Relaxed structures: Ta2VPd9

One point defect at a time was put into Ta2VPd9: Pd vacancy (site 3 of 4); Pd-on-Ta antisite. The perfect cell has 24 atoms. Its lattice was held, and the atoms relaxed.

Ta2VPd9 (P4/mmm), spin-polarized, not the ground state, relaxed in PBEsol:
{"group": "P4/mmm", "cell": {"a": 3.901, "c": 11.68}, "sites": [["Pd", "1c", 0.5, 0.5, 0], ["Pd", "2e", 0, 0.5, 0.5], ["Pd", "2h", 0.5, 0.5, 0.3355], ["Pd", "4i", 0, 0.5, 0.1692], ["Ta", "2g", 0, 0, 0.3268], ["V", "1a", 0, 0, 0]]}

A neutral Pd vacancy (site 3 of 4) in Ta2VPd9 (P4/mmm), 24-atom cell, spin-polarized, not the ground state, relaxed in PBEsol:
{"group": "I4mm", "cell": {"a": 5.517, "c": 23.36}, "sites": [["Pd", "2a", 0, 0, 0.0009], ["Pd", "2a", 0, 0, 0.1676], ["Pd", "2a", 0, 0, 0.3311], ["Pd", "2a", 0, 0, 0.501], ["Pd", "2a", 0, 0, 0.8311], ["Pd", "8c", 0.2461, 0.2461, 0.5872], ["Pd", "8c", 0.2478, 0.2478, 0.7476], ["Pd", "8c", 0.2498, 0.2498, 0.415], ["Ta", "4b", 0, 0.5, 0.164], ["Ta", "4b", 0, 0.5, 0.3355], ["V", "4b", 0, 0.5, 0.0012]]}

A neutral Pd-on-Ta antisite in Ta2VPd9 (P4/mmm), 24-atom cell, spin-polarized, not the ground state, relaxed in PBEsol:
{"group": "I4mm", "cell": {"a": 5.517, "c": 23.36}, "sites": [["Pd", "2a", 0, 0, 0.165], ["Pd", "4b", 0, 0.5, 0.1668], ["Pd", "4b", 0, 0.5, 0.3341], ["Pd", "4b", 0, 0.5, 0.4992], ["Pd", "8c", 0.2464, 0.2464, 0.5817], ["Pd", "8c", 0.2482, 0.2482, 0.7515], ["Pd", "8c", 0.2499, 0.2499, 0.4163], ["Ta", "2a", 0, 0, 0.3352], ["Ta", "2a", 0, 0, 0.6633], ["Ta", "2a", 0, 0, 0.8317], ["V", "2a", 0, 0, 0.0009], ["V", "2a", 0, 0, 0.5059]]}
